Relaxed structures: Cd4Se3S

One point defect at a time was put into Cd4Se3S: S vacancy; Se vacancy; Cd vacancy. The perfect cell has 32 atoms. Its lattice was held, and the atoms relaxed.

A neutral S vacancy in Cd4Se3S (P-43m), 32-atom cell, relaxed in PBE (VASP):
{"group": "Fmm2", "cell": {"a": 17.349, "b": 17.349, "c": 12.268}, "sites": [["Cd", "8c", 0, 0.083, 0.3907], ["Cd", "8c", 0, 0.1262, 0.8832], ["Cd", "8d", 0.1225, 0, 0.1206], ["Cd", "8d", 0.1492, 0, 0.6466], ["Cd", "16e", 0.123, 0.2474, 0.1158], ["Cd", "16e", 0.2452, 0.1326, 0.3734], ["S", "4a", 0, 0, 0.9974], ["S", "8b", 0.25, 0.25, 0.0013], ["Se", "8c", 0, 0.236, 0.4874], ["Se", "8d", 0.2484, 0, 0.9909], ["Se", "16e", 0.1203, 0.1248, 0.2483], ["Se", "16e", 0.1248, 0.1288, 0.7515]]}

A neutral Se vacancy in Cd4Se3S (P-43m), 32-atom cell, relaxed in PBE (VASP):
{"group": "C2", "cell": {"a": 17.349, "b": 12.268, "c": 12.268, "beta": 135.0}, "sites": [["Cd", "4c", 0.0859, 0.6365, 0.6665], ["Cd", "4c", 0.1188, 0.6194, 0.241], ["Cd", "4c", 0.1279, 0.1164, 0.2425], ["Cd", "4c", 0.1282, 0.3756, 0.5046], ["Cd", "4c", 0.1299, 0.3731, 0.0005], ["Cd", "4c", 0.1341, 0.1276, 0.7621], ["Cd", "4c", 0.1368, 0.8747, 0.0122], ["Cd", "4c", 0.1487, 0.8963, 0.5094], ["S", "4c", 0.2447, 0.4984, 0.7464], ["S", "4c", 0.2466, 0.5017, 0.2435], ["Se", "2a", 0, 0.2505, 0], ["Se", "2a", 0, 0.7541, 0], ["Se", "2b", 0, 0.2465, 0.5], ["Se", "4c", 0.0028, 0.9996, 0.7531], ["Se", "4c", 0.0037, 0.4996, 0.7487], ["Se", "4c", 0.2343, 0.7397, 0.9691], ["Se", "4c", 0.2497, 0.7429, 0.501]]}

A neutral Cd vacancy in Cd4Se3S (P-43m), 32-atom cell, spin-polarized, relaxed in PBE (VASP):
{"group": "R3m", "cell": {"a": 17.349, "c": 10.624}, "sites": [["Cd", "9b", 0.079, 0.158, 0.1697], ["Cd", "9b", 0.1671, 0.3342, 0.8279], ["Cd", "9b", 0.1716, 0.0858, 0.8286], ["Cd", "18c", 0.0017, 0.2458, 0.5054], ["S", "3a", 0, 0, 0.2518], ["S", "9b", 0.0002, 0.5001, 0.2498], ["Se", "9b", 0.0833, 0.1666, 0.9158], ["Se", "9b", 0.1544, 0.0772, 0.5803], ["Se", "18c", 0.0016, 0.251, 0.2509]]}
